Relaxed structures: HfTi2Se6

One point defect at a time was put into a sheet of HfTi2Se6: Hf vacancy; Ti vacancy. The perfect cell has 36 atoms. Its lattice was held, and the atoms relaxed.

A neutral Hf vacancy in a sheet of HfTi2Se6, 36-atom cell, relaxed in PBEsol (GPAW):
35
Lattice="12.3188 0 0 -6.1594 10.6684 0 0 0 16.0919" pbc="T T F"
Se -0.966 1.778 6.474
Se 8.181 3.61 6.48
Se -1.057 5.28 6.48
Se 5.103 5.282 6.474
Se -4.044 7.113 6.48
Se 2.115 7.112 6.48
Se -1.057 8.943 6.474
Se 5.102 8.944 6.48
Se 2.022 10.615 6.48
Se 5.176 1.778 6.564
Se 2.031 3.594 6.564
Se -4.128 10.631 6.564
Ti 0.075 0.043 8.046
Ti 6.085 0.043 8.046
Hf 9.239 1.778 8.046
Ti 0.075 3.513 8.046
Ti 6.085 3.513 8.046
Ti 3.08 5.248 8.046
Ti -3.08 5.334 8.046
Hf 0 7.112 8.046
Hf 6.159 7.112 8.046
Ti 3.08 8.89 8.046
Ti -3.08 8.977 8.046
Se 0.983 1.778 9.527
Se 4.128 3.594 9.527
Se -2.031 10.631 9.527
Se 7.126 1.778 9.618
Se -2.022 3.61 9.612
Se 1.057 5.282 9.618
Se 7.217 5.28 9.612
Se -2.115 7.113 9.612
Se 4.044 7.112 9.612
Se -5.103 8.943 9.618
Se 1.057 8.944 9.612
Se 4.138 10.615 9.612

A neutral Ti vacancy in a sheet of HfTi2Se6, 36-atom cell, relaxed in PBEsol (GPAW):
35
Lattice="12.3188 0 0 -6.1594 10.6684 0 0 0 16.0919" pbc="T T F"
Se -0.974 1.689 6.475
Se 5.198 1.781 6.488
Se 2.104 3.646 6.475
Se 8.164 3.61 6.478
Se -1.13 5.333 6.475
Se 5.116 5.262 6.481
Se -4.035 7.134 6.481
Se 2.124 7.127 6.478
Se -1.061 8.945 6.488
Se 5.078 8.941 6.481
Se -4.129 10.6 6.478
Se 2.023 10.611 6.488
Ti 6.159 0 8.046
Ti 0 0.078 8.046
Hf 3.026 1.809 8.046
Hf 9.293 1.809 8.046
Ti 6.159 3.571 8.046
Ti -3.012 5.295 8.046
Ti 3.012 5.295 8.046
Hf 0 7.05 8.046
Hf 6.159 7.112 8.046
Ti -3.092 8.883 8.046
Ti 3.092 8.883 8.046
Se 0.974 1.689 9.617
Se 7.121 1.781 9.604
Se -2.104 3.646 9.617
Se 4.155 3.61 9.614
Se 1.13 5.333 9.617
Se 7.203 5.262 9.611
Se -2.124 7.127 9.614
Se 4.035 7.134 9.611
Se -5.078 8.941 9.611
Se 1.061 8.945 9.604
Se -2.023 10.611 9.604
Se 4.129 10.6 9.614
